Relaxed structures: Ag2CuAlSe4

A uniaxial stress strained Ag2CuAlSe4 along [001]. Positive strain is tensile. The atoms and the rest of the lattice relaxed, so that the only stress is the imposed one.

Ag2CuAlSe4 (I-4), +1.2% uniaxial strain along [001], relaxed in r2SCAN (VASP):
{"group": "I-4", "cell": {"a": 5.799, "c": 11.311}, "sites": [["Ag", "2a", 0, 0, 0], ["Ag", "2d", 0, 0.5, 0.75], ["Al", "2c", 0, 0.5, 0.25], ["Cu", "2b", 0, 0, 0.5], ["Se", "8g", 0.2187, 0.2488, 0.3752]]}

Ag2CuAlSe4 (I-4), +1.2% uniaxial strain along [001], relaxed in PBEsol (VASP):
{"group": "I-4", "cell": {"a": 5.727, "c": 11.319}, "sites": [["Ag", "2a", 0, 0, 0], ["Ag", "2d", 0, 0.5, 0.75], ["Al", "2c", 0, 0.5, 0.25], ["Cu", "2b", 0, 0, 0.5], ["Se", "8g", 0.2232, 0.2465, 0.3764]]}

Ag2CuAlSe4 (I-4), +2.4% uniaxial strain along [001], relaxed in r2SCAN (VASP):
{"group": "I-4", "cell": {"a": 5.769, "c": 11.446}, "sites": [["Ag", "2a", 0, 0, 0], ["Ag", "2d", 0, 0.5, 0.75], ["Al", "2c", 0, 0.5, 0.25], ["Cu", "2b", 0, 0, 0.5], ["Se", "8g", 0.2187, 0.2487, 0.3751]]}

Ag2CuAlSe4 (I-4), +2.4% uniaxial strain along [001], relaxed in PBEsol (VASP):
{"group": "I-4", "cell": {"a": 5.697, "c": 11.453}, "sites": [["Ag", "2a", 0, 0, 0], ["Ag", "2d", 0, 0.5, 0.75], ["Al", "2c", 0, 0.5, 0.25], ["Cu", "2b", 0, 0, 0.5], ["Se", "8g", 0.2232, 0.2464, 0.3763]]}

Ag2CuAlSe4 (I-4), +3.6% uniaxial strain along [001], relaxed in r2SCAN (VASP):
{"group": "I-4", "cell": {"a": 5.74, "c": 11.58}, "sites": [["Ag", "2a", 0, 0, 0], ["Ag", "2d", 0, 0.5, 0.75], ["Al", "2c", 0, 0.5, 0.25], ["Cu", "2b", 0, 0, 0.5], ["Se", "8g", 0.2188, 0.2486, 0.375]]}

Ag2CuAlSe4 (I-4), +3.6% uniaxial strain along [001], relaxed in PBEsol (VASP):
{"group": "I-4", "cell": {"a": 5.667, "c": 11.587}, "sites": [["Ag", "2a", 0, 0, 0], ["Ag", "2d", 0, 0.5, 0.75], ["Al", "2c", 0, 0.5, 0.25], ["Cu", "2b", 0, 0, 0.5], ["Se", "8g", 0.2232, 0.2463, 0.3762]]}

Ag2CuAlSe4 (I-4), +3.6% uniaxial strain along [001], other dimensions held, relaxed in r2SCAN (VASP):
{"group": "I-4", "cell": {"a": 5.829, "c": 11.58}, "sites": [["Ag", "2a", 0, 0, 0], ["Ag", "2d", 0, 0.5, 0.75], ["Al", "2c", 0, 0.5, 0.25], ["Cu", "2b", 0, 0, 0.5], ["Se", "8g", 0.2179, 0.2492, 0.3748]]}

Ag2CuAlSe4 (I-4), +3.6% uniaxial strain along [001], other dimensions held, relaxed in PBEsol (VASP):
{"group": "I-4", "cell": {"a": 5.757, "c": 11.587}, "sites": [["Ag", "2a", 0, 0, 0], ["Ag", "2d", 0, 0.5, 0.75], ["Al", "2c", 0, 0.5, 0.25], ["Cu", "2b", 0, 0, 0.5], ["Se", "8g", 0.2227, 0.2468, 0.376]]}
